Relaxed structures: Y8Bi3SbTe4

In Y8Bi3SbTe4, one Te atom in 8 (site 1 of 2) was replaced by S, Se or Br. All runs used one cell of 32 atoms, in which the atoms and the lattice relaxed.

Y8Bi3SbTe4 (R-3m), relaxed in r2SCAN+D3(BJ):
{"group": "R-3m", "cell": {"a": 8.78, "c": 21.397}, "sites": [["Bi", "9d", 0, 0.5, 0.5], ["Sb", "3b", 0, 0, 0.5], ["Te", "3a", 0, 0, 0], ["Te", "9e", 0, 0.5, 0], ["Y", "6c", 0, 0, 0.249], ["Y", "18h", 0.0047, 0.5024, 0.248]]}

S substituting for Te (site 1 of 2) in Y8Bi3SbTe4 (R-3m), 1 in 8, relaxed in r2SCAN:
{"group": "R-3m", "cell": {"a": 8.783, "c": 42.742}, "sites": [["Bi", "18h", 0.0003, 0.5002, 0.2503], ["S", "3a", 0, 0, 0], ["Sb", "6c", 0, 0, 0.2536], ["Te", "3b", 0, 0, 0.5], ["Te", "9d", 0, 0.5, 0.5], ["Te", "9e", 0, 0.5, 0], ["Y", "6c", 0, 0, 0.1242], ["Y", "6c", 0, 0, 0.375], ["Y", "18h", 0.0105, 0.5053, 0.8772], ["Y", "18h", 0.0177, 0.5089, 0.6271]]}

S substituting for Te (site 1 of 2) in Y8Bi3SbTe4 (R-3m), 1 in 8, relaxed in PBEsol:
{"group": "R-3m", "cell": {"a": 8.666, "c": 42.12}, "sites": [["Bi", "18h", 0.0006, 0.5003, 0.2503], ["S", "3a", 0, 0, 0], ["Sb", "6c", 0, 0, 0.2542], ["Te", "3b", 0, 0, 0.5], ["Te", "9d", 0, 0.5, 0.5], ["Te", "9e", 0, 0.5, 0], ["Y", "6c", 0, 0, 0.1246], ["Y", "6c", 0, 0, 0.3746], ["Y", "18h", 0.0114, 0.5057, 0.8768], ["Y", "18h", 0.0204, 0.5102, 0.6277]]}

S substituting for Te (site 1 of 2) in Y8Bi3SbTe4 (R-3m), 1 in 8, relaxed in r2SCAN+D3(BJ):
{"group": "R-3m", "cell": {"a": 8.735, "c": 42.455}, "sites": [["Bi", "18h", 0.0004, 0.5002, 0.2503], ["S", "3a", 0, 0, 0], ["Sb", "6c", 0, 0, 0.2537], ["Te", "3b", 0, 0, 0.5], ["Te", "9d", 0, 0.5, 0.5], ["Te", "9e", 0, 0.5, 0], ["Y", "6c", 0, 0, 0.1243], ["Y", "6c", 0, 0, 0.3749], ["Y", "18h", 0.0105, 0.5052, 0.8771], ["Y", "18h", 0.0179, 0.509, 0.6272]]}

Se substituting for Te (site 1 of 2) in Y8Bi3SbTe4 (R-3m), 1 in 8, relaxed in r2SCAN:
{"group": "R-3m", "cell": {"a": 8.8, "c": 42.868}, "sites": [["Bi", "18h", 0.0002, 0.5001, 0.2502], ["Sb", "6c", 0, 0, 0.2523], ["Se", "3a", 0, 0, 0], ["Te", "3b", 0, 0, 0.5], ["Te", "9d", 0, 0.5, 0.5], ["Te", "9e", 0, 0.5, 0], ["Y", "6c", 0, 0, 0.1243], ["Y", "6c", 0, 0, 0.3752], ["Y", "18h", 0.0078, 0.5039, 0.6256], ["Y", "18h", 0.0083, 0.5042, 0.8767]]}

Se substituting for Te (site 1 of 2) in Y8Bi3SbTe4 (R-3m), 1 in 8, relaxed in PBEsol:
{"group": "R-3m", "cell": {"a": 8.683, "c": 42.235}, "sites": [["Bi", "18h", 0.0005, 0.5002, 0.2501], ["Sb", "6c", 0, 0, 0.2526], ["Se", "3a", 0, 0, 0], ["Te", "3b", 0, 0, 0.5], ["Te", "9d", 0, 0.5, 0.5], ["Te", "9e", 0, 0.5, 0], ["Y", "6c", 0, 0, 0.1248], ["Y", "6c", 0, 0, 0.3748], ["Y", "18h", 0.0088, 0.5044, 0.8763], ["Y", "18h", 0.0093, 0.5046, 0.6262]]}

Se substituting for Te (site 1 of 2) in Y8Bi3SbTe4 (R-3m), 1 in 8, relaxed in r2SCAN+D3(BJ):
{"group": "R-3m", "cell": {"a": 8.752, "c": 42.577}, "sites": [["Bi", "18h", 0.0003, 0.5001, 0.2502], ["Sb", "6c", 0, 0, 0.2523], ["Se", "3a", 0, 0, 0], ["Te", "3b", 0, 0, 0.5], ["Te", "9d", 0, 0.5, 0.5], ["Te", "9e", 0, 0.5, 0], ["Y", "6c", 0, 0, 0.1244], ["Y", "6c", 0, 0, 0.3751], ["Y", "18h", 0.0081, 0.5041, 0.6258], ["Y", "18h", 0.0083, 0.5041, 0.8766]]}

Br substituting for Te (site 1 of 2) in Y8Bi3SbTe4 (R-3m), 1 in 8, relaxed in r2SCAN:
{"group": "R-3m", "cell": {"a": 8.835, "c": 42.949}, "sites": [["Bi", "18h", 0.0023, 0.5011, 0.7492], ["Br", "3a", 0, 0, 0], ["Sb", "6c", 0, 0, 0.2483], ["Te", "3b", 0, 0, 0.5], ["Te", "9d", 0, 0.5, 0.5], ["Te", "9e", 0, 0.5, 0], ["Y", "6c", 0, 0, 0.124], ["Y", "6c", 0, 0, 0.3751], ["Y", "18h", 0.002, 0.501, 0.8763], ["Y", "18h", 0.0186, 0.5093, 0.3769]]}

Br substituting for Te (site 1 of 2) in Y8Bi3SbTe4 (R-3m), 1 in 8, relaxed in PBEsol:
{"group": "R-3m", "cell": {"a": 8.719, "c": 42.235}, "sites": [["Bi", "18h", 0.0019, 0.5009, 0.7493], ["Br", "3a", 0, 0, 0], ["Sb", "6c", 0, 0, 0.249], ["Te", "3b", 0, 0, 0.5], ["Te", "9d", 0, 0.5, 0.5], ["Te", "9e", 0, 0.5, 0], ["Y", "6c", 0, 0, 0.1247], ["Y", "6c", 0, 0, 0.3746], ["Y", "18h", 0.0028, 0.5014, 0.8757], ["Y", "18h", 0.0147, 0.5073, 0.3761]]}

Br substituting for Te (site 1 of 2) in Y8Bi3SbTe4 (R-3m), 1 in 8, relaxed in r2SCAN+D3(BJ):
{"group": "R-3m", "cell": {"a": 8.786, "c": 42.632}, "sites": [["Bi", "18h", 0.0021, 0.5011, 0.7492], ["Br", "3a", 0, 0, 0], ["Sb", "6c", 0, 0, 0.2486], ["Te", "3b", 0, 0, 0.5], ["Te", "9d", 0, 0.5, 0.5], ["Te", "9e", 0, 0.5, 0], ["Y", "6c", 0, 0, 0.1241], ["Y", "6c", 0, 0, 0.3749], ["Y", "18h", 0.0024, 0.5012, 0.8762], ["Y", "18h", 0.0168, 0.5084, 0.3766]]}
